Relaxed structures: Mg2VO4

The amount of Li in Mg2VO4 was varied, by putting it in place of one V atom in cells of 56 and 28 atoms. In each cell the atoms and the lattice relaxed.

Li substituting for V in Mg2VO4 (Fd-3m), 12.5% Li, spin-polarized, relaxed in r2SCAN:
{"group": "P-43m", "cell": {"a": 8.359}, "sites": [["Li", "1a", 0, 0, 0], ["Mg", "4e", 0.3761, 0.3761, 0.6239], ["Mg", "12i", 0.1216, 0.1216, 0.6312], ["O", "4e", 0.1434, 0.1434, 0.8566], ["O", "4e", 0.3755, 0.3755, 0.3755], ["O", "12i", 0.1231, 0.3822, 0.6178], ["O", "12i", 0.1277, 0.1277, 0.3815], ["V", "3c", 0, 0.5, 0.5], ["V", "4e", 0.2481, 0.2481, 0.2481]]}

Li substituting for V in Mg2VO4 (Fd-3m), 12.5% Li, spin-polarized, relaxed in PBEsol:
{"group": "P-43m", "cell": {"a": 8.356}, "sites": [["Li", "1a", 0, 0, 0], ["Mg", "4e", 0.3751, 0.3751, 0.6249], ["Mg", "12i", 0.1228, 0.1228, 0.6316], ["O", "4e", 0.1418, 0.1418, 0.8582], ["O", "4e", 0.3744, 0.3744, 0.3744], ["O", "12i", 0.1241, 0.3813, 0.6187], ["O", "12i", 0.1287, 0.1287, 0.3803], ["V", "3c", 0, 0.5, 0.5], ["V", "4e", 0.2483, 0.2483, 0.2483]]}

Li substituting for V in Mg2VO4 (Fd-3m), 25% Li, spin-polarized, relaxed in r2SCAN:
{"group": "P-4m2", "cell": {"a": 5.915, "c": 8.398}, "sites": [["Li", "1a", 0, 0, 0], ["Mg", "4j", 0, 0.2485, 0.3651], ["Mg", "4k", 0.2269, 0.5, 0.1212], ["O", "4j", 0, 0.2633, 0.6218], ["O", "4j", 0, 0.2675, 0.1416], ["O", "4k", 0.2434, 0.5, 0.8638], ["O", "4k", 0.2596, 0.5, 0.3844], ["V", "1c", 0.5, 0.5, 0.5], ["V", "2g", 0, 0.5, 0.7494]]}

Li substituting for V in Mg2VO4 (Fd-3m), 25% Li, spin-polarized, relaxed in PBEsol:
{"group": "P-4m2", "cell": {"a": 5.922, "c": 8.407}, "sites": [["Li", "1a", 0, 0, 0], ["Mg", "4j", 0, 0.2487, 0.3653], ["Mg", "4k", 0.2271, 0.5, 0.1213], ["O", "4j", 0, 0.2635, 0.6216], ["O", "4j", 0, 0.2667, 0.1412], ["O", "4k", 0.243, 0.5, 0.8632], ["O", "4k", 0.2597, 0.5, 0.3845], ["V", "1c", 0.5, 0.5, 0.5], ["V", "2g", 0, 0.5, 0.7486]]}
